Crystal record: ScCu5 (P6/mmm)

The starting structure is a calculated one from the Alexandria database (agm002184339).

How was it computed?
We optimised the atoms and lattice with plane-wave r2SCAN in our DFT code, keeping the symmetry. For comparison we relaxed it with the hybrid HSE06 (our DFT code).

Computing times, on virtual CPUs of a shared Intel Xeon server
Method | k-points | One run
r2SCAN (our DFT code) | 9×9×10 | 54 s on 1 CPU
mBEEF (VASP) | 9×9×10 | not given
r2SCAN+rVV10 (VASP) | 9×9×10 | not given
HSE06 (our DFT code) | 7×7×8 | 53 s on 6 CPUs
HISS+SOC (our DFT code) | 7×7×8 | 2.5 min on 16 CPUs
One run is the wall time to compute the 6-atom cell from scratch, at fixed geometry with those k-points, plus any analysis of its bands, orbitals and charges, which differs between methods.

The plasma energy is the unscreened one, from the bands' slopes on the Fermi surface, which was sampled on a fine grid of its own, and not on the k-mesh. It is not the plasmon's energy, which is shifted by transitions between bands. Among metals that have been measured, Drude fits to optical data mostly come within 10% of such values for simple and noble metals. They are up to about 40% lower for transition metals and their compounds, and lower still for strongly correlated ones. The mean over directions is a root mean square, and can be far from the value in any one direction: here the values in the basal plane and along c differ by a factor of up to 1.6. The resistivity is only the part that phonons cause in a perfect, ordered crystal, by the Boltzmann equation with harmonic phonons and no thermal expansion. In tests, half of 74 compounds measured 1.1 to 2 times r2SCAN's value, or 1.2 to 2.1 times PBEsol's, in part from their defects. A quarter measured more, carbides often several times as much, and a few about a third less than was computed. The mean over directions is the inverse of the mean conductivity, and is near a polycrystal's value. HSE06 tends to make a metal's bands too wide and its moments too large, so a GGA is often nearer to measurement.

What does the calculation predict?
Method | Formation energy (eV/atom) | Volume per atom (Å³) | Resistivity from phonons at 300 K (mean over directions), in μΩ cm | Drude plasma energy (mean over directions), in eV
r2SCAN | −0.140 | 13.67 | 12.69 | 5.79
HSE06 | −0.109 | 14.24 | n/a | n/a

It has no band gap in r2SCAN. It has none in HSE06 or HISS+SOC either.

What is known of its stability?
At 0 K, r2SCAN finds no imaginary vibration in a supercell of 162 atoms, though the machine-learned potential SevenNet-0 finds it unstable, with imaginary vibration at the zone centre (down to 47i cm⁻¹).

Where are the atoms?
The crystal is hexagonal (P6/mmm). Its primitive cell in fractional coordinates:
a, b, c = 4.843, 4.843, 4.039 Å; α, β, γ = 90°, 90°, 120°
Sc 0 0 0
Cu 0.3333 0.6667 0
Cu 0.6667 0.3333 0
Cu 0.5 0 0.5
Cu 0.5 0.5 0.5
Cu 0 0.5 0.5